Computed properties of CuNi5Sb2 (I4/mmm)

CuNi5Sb2 was built from Ni3In (Pm-3m) by replacing In by Sb, then replacing 16.7% of the Ni by Cu in an ordered pattern.

How was it computed?
VASP relaxed the cell in r2SCAN, with PBE PAW potentials (Ni, Cu, Sb), a 500 eV cutoff, Gaussian smearing of 0.1 eV. That geometry also served for RPA@r2SCAN (VASP). A copy was also relaxed with PBEsol (VASP).

Computing times, on virtual CPUs of a shared Intel Xeon server
Method | k-points | One run
r2SCAN (VASP) | 9×9×9 | not given
PBEsol (VASP) | 9×9×9 | not given
RPA@r2SCAN (VASP) | n/a | not given
PBEsol+DMFT (w2dynamics) | 10×10×10 | 14 min on 8 CPUs
One run is the wall time to compute the 8-atom cell from scratch, at fixed geometry with those k-points, plus any analysis of its bands, orbitals and charges, which differs between methods. The RPA's time for a cell covers about twenty starts of its program, on the primitive cell and several k-meshes, which count as one run. DMFT's k-points and times are for primitive cells, which can have fewer atoms, and one run covers its bands and all the iterations of its loop.

The properties listed below are for a state with no moment on Ni. The RPA's numerical error is about 5 meV per atom in a crystal with a clear gap and 15 in one without, or at times three times that, so it doesn't resolve smaller differences. Its formation energies count from magnetic elements whose own energies can be 0.1 to 0.2 eV per atom off. The density of states is a broadened average over interpolated bands, and can be 20% or more from the value at the Fermi level itself.

Where are the atoms?
The crystal is tetragonal (I4/mmm). Its primitive cell in extended XYZ format, in Å:
8
Lattice="3.6607 0 3.7471 0 3.7471 3.7471 0 -3.7471 3.7471" pbc="T T T"
Cu 0 1.874 1.874
Ni 0 -1.874 1.874
Ni 1.83 0 1.874
Ni 1.83 0 5.621
Ni 1.83 -1.874 3.747
Ni 1.83 1.874 3.747
Sb 0 0 0
Sb 0 0 3.747

What is known of its stability?
At 0 K, the machine-learned potential MACE-MPA-0 finds no imaginary vibration in a supercell of 64 atoms. Its r2SCAN energy of mixing from Ni3Sb and Cu3Sb in the Pm-3m structure is +10 meV/atom. In RPA@r2SCAN (VASP), at the r2SCAN geometry, this crystal's energy of mixing from Ni3Sb and Cu3Sb in the Pm-3m structure is 12.8 meV/atom.

What does the calculation predict?
Formation energy (eV/atom): r2SCAN gives −0.061, PBEsol gives −0.129, RPA@r2SCAN gives −0.109
Volume per atom (Å³): r2SCAN gives 12.85, PBEsol gives 12.71
Density of states within 0.4 eV of E_F (states/eV per atom): r2SCAN gives 0.74, PBEsol gives 0.77

It has no band gap in r2SCAN, and the states at the Fermi level are mainly Ni d. Dynamical mean-field theory (PBEsol+DMFT in w2dynamics; U = 8.5 eV and J = 0.93 eV on Ni d; a static U of 2 eV on Sb p) describes the paramagnet at 600 K. Such results depend on U and J, and some true Mott insulators stay metals. The paramagnet is a Fermi liquid. It has a mass enhancement of 1.5 and no large unscreened d moment.